Relaxed structures: Sn2S2TeSe

In Sn2S2TeSe, every Sn atom was replaced by Ti, Ge, Zr or Hf. Each began in the structure of Sn2S2TeSe, and the atoms and the lattice relaxed within its symmetry.

Ti2S2TeSe (P3m1), relaxed in PBE+D3(BJ):
{"group": "P3m1", "cell": {"a": 3.462, "c": 23.755}, "sites": [["S", "1c", "2/3", "1/3", 0.0706], ["S", "1c", "2/3", "1/3", 0.3119], ["S", "1c", "2/3", "1/3", 0.553], ["S", "1c", "2/3", "1/3", 0.8115], ["Se", "1b", "1/3", "2/3", 0.1879], ["Se", "1b", "1/3", "2/3", 0.4287], ["Te", "1b", "1/3", "2/3", 0.676], ["Te", "1b", "1/3", "2/3", 0.9355], ["Ti", "1a", 0, 0, 0.0164], ["Ti", "1a", 0, 0, 0.2555], ["Ti", "1a", 0, 0, 0.4961], ["Ti", "1a", 0, 0, 0.7568]]}

Ge2S2TeSe (P3m1), relaxed in PBE+D3(BJ):
{"group": "P3m1", "cell": {"a": 3.493, "c": 24.57}, "sites": [["Ge", "1a", 0, 0, 0.0206], ["Ge", "1a", 0, 0, 0.2549], ["Ge", "1a", 0, 0, 0.4936], ["Ge", "1a", 0, 0, 0.7578], ["S", "1c", "2/3", "1/3", 0.075], ["S", "1c", "2/3", "1/3", 0.3113], ["S", "1c", "2/3", "1/3", 0.5509], ["S", "1c", "2/3", "1/3", 0.8132], ["Se", "1b", "1/3", "2/3", 0.1925], ["Se", "1b", "1/3", "2/3", 0.4317], ["Te", "1b", "1/3", "2/3", 0.6687], ["Te", "1b", "1/3", "2/3", 0.9299]]}

Zr2S2TeSe (P3m1), relaxed in PBE+D3(BJ):
{"group": "P3m1", "cell": {"a": 3.715, "c": 24.234}, "sites": [["S", "1c", "2/3", "1/3", 0.0702], ["S", "1c", "2/3", "1/3", 0.3123], ["S", "1c", "2/3", "1/3", 0.5547], ["S", "1c", "2/3", "1/3", 0.8127], ["Se", "1b", "1/3", "2/3", 0.1873], ["Se", "1b", "1/3", "2/3", 0.4294], ["Te", "1b", "1/3", "2/3", 0.6761], ["Te", "1b", "1/3", "2/3", 0.934], ["Zr", "1a", 0, 0, 0.0149], ["Zr", "1a", 0, 0, 0.2548], ["Zr", "1a", 0, 0, 0.4967], ["Zr", "1a", 0, 0, 0.7568]]}

Hf2S2TeSe (P3m1), relaxed in PBE+D3(BJ):
{"group": "P3m1", "cell": {"a": 3.693, "c": 24.404}, "sites": [["Hf", "1a", 0, 0, 0.0145], ["Hf", "1a", 0, 0, 0.2546], ["Hf", "1a", 0, 0, 0.4966], ["Hf", "1a", 0, 0, 0.7566], ["S", "1c", "2/3", "1/3", 0.0694], ["S", "1c", "2/3", "1/3", 0.3115], ["S", "1c", "2/3", "1/3", 0.554], ["S", "1c", "2/3", "1/3", 0.812], ["Se", "1b", "1/3", "2/3", 0.1881], ["Se", "1b", "1/3", "2/3", 0.4303], ["Te", "1b", "1/3", "2/3", 0.6774], ["Te", "1b", "1/3", "2/3", 0.9351]]}

Ti2S2TeSe (P3m1), held on the lattice of Sn2S2TeSe, relaxed in PBE+D3(BJ):
{"group": "P3m1", "cell": {"a": 3.797, "c": 24.254}, "sites": [["S", "1c", "2/3", "1/3", 0.0627], ["S", "1c", "2/3", "1/3", 0.3051], ["S", "1c", "2/3", "1/3", 0.5457], ["S", "1c", "2/3", "1/3", 0.8023], ["Se", "1b", "1/3", "2/3", 0.195], ["Se", "1b", "1/3", "2/3", 0.4354], ["Te", "1b", "1/3", "2/3", 0.6819], ["Te", "1b", "1/3", "2/3", 0.9426], ["Ti", "1a", 0, 0, 0.0181], ["Ti", "1a", 0, 0, 0.2571], ["Ti", "1a", 0, 0, 0.497], ["Ti", "1a", 0, 0, 0.7573]]}
